Relaxed structures: GaCCl

Sheets with different numbers of (0001) layers were taken from layered GaCCl, stacked as in the bulk. Indices refer to the conventional cell of the ordered crystal (P-3m1). Each sheet stands free in vacuum, and its atoms and in-plane lattice relaxed.

A sheet of GaCCl (P-3m1), 1 layer, relaxed in rev-vdW-DF2 (Quantum ESPRESSO):
6
Lattice="3.3132 0 0 -1.6566 2.8694 0 0 0 19.6771" pbc="T T F"
Cl 0.828 0.478 6.493
Ga 0.828 2.391 8.176
C -0.828 1.435 9.168
C -0.828 1.435 10.509
Ga 0.828 0.478 11.501
Cl 0.828 2.391 13.184

A sheet of GaCCl (P-3m1), 2 layers, relaxed in rev-vdW-DF2 (Quantum ESPRESSO):
12
Lattice="3.3146 0 0 -1.6573 2.8705 0 0 0 29.4287" pbc="T T F"
Cl 0.829 0.478 6.479
Ga 0.829 2.392 8.162
C -0.829 1.435 9.154
C -0.829 1.435 10.495
Ga 0.829 0.478 11.488
Cl 0.829 2.392 13.171
Cl 0.829 0.478 16.258
Ga 0.829 2.392 17.94
C -0.829 1.435 18.934
C -0.829 1.435 20.275
Ga 0.829 0.478 21.267
Cl 0.829 2.392 22.95
